Computed properties of CrGeS2 (R-3m)

CrGeS2 was built from CrSnS2 (R-3m) by replacing Sn by Ge.

Method
The DFT code relaxed the cell in PBEsol, with the DFT code's soft PAW datasets, plane waves to 420 eV, Gaussian smearing of 0.1 eV. A copy was also relaxed with the hybrid HSE06 and the machine-learned potential MACE-MPA-0.

Computing times, on virtual CPUs of a shared Intel Xeon server
Method | k-points | One run
PBEsol | 12×12×12 | 2.4 min on 1 CPU
r2SCAN | 12×12×12 | 97 s on 1 CPU
HSE06 | 10×10×10 | 63 s on 12 CPUs
HSE12s | 10×10×10 | 83 s on 12 CPUs
MACE-MPA-0 | n/a | under 1 s on 1 CPU
PBEsol+DMFT (w2dynamics) | 12×12×12 | not given
One run is the wall time to compute the 4-atom cell from scratch, at fixed geometry with those k-points, plus any analysis of its bands, orbitals and charges, which differs between methods. DMFT's k-points and times are for primitive cells, which can have fewer atoms, and one run covers its bands and all the iterations of its loop.

A machine-learned potential finds that this structure, once disturbed, distorts and gains at least 44 meV per atom. The formation energy's elemental references include the S8 molecule. HSE06 tends to make a metal's bands too wide and its moments too large, so a GGA is often nearer to measurement. Bulk CrGeS2 was computed with parallel spins. At its relaxed geometry under PBEsol, the lower of two antiparallel starts ends about 65 meV per magnetic atom lower, so the moment, gap and stability given are not the ground state's.

Structure
Trigonal, R-3m (No. 166, hexagonal axes), with a = 3.314 Å, c = 23.424 Å
S 6c (0, 0, 0.3898)
Cr 3a (0, 0, 0)
Ge 3b (0, 0, 1/2)

Stability
At 0 K, PBEsol finds no imaginary vibration at the zone centre, though MACE-MPA-0 finds it unstable, with imaginary vibration in a supercell of 64 atoms (down to 138i cm⁻¹).

Properties
Formation energy (eV/atom): PBEsol gives −0.382, HSE06 gives −0.497, MACE-MPA-0 gives −0.344
Spin moment per atom (μB): PBEsol gives 0.69, HSE06 gives 0.76
Volume per atom (Å³): PBEsol gives 18.57, HSE06 gives 19.67, MACE-MPA-0 gives 18.74
Bulk modulus (GPa): PBEsol gives 67, MACE-MPA-0 gives 42

It has no band gap in PBEsol, and the states at the Fermi level are mainly Cr d and S p. It has none in HSE06 or HSE12s either. Dynamical mean-field theory (PBEsol+DMFT in w2dynamics; U = 4.5 eV and J = 0.7 eV on Cr d; a static U of 3 eV on S p) describes the paramagnet at 600 K. Such results depend on U and J, and some true Mott insulators stay metals. The paramagnet is a bad metal, in which d electrons of Cr scatter too strongly to form quasiparticles, so it has no mass enhancement. It has unscreened d moments of up to 2.9 μB.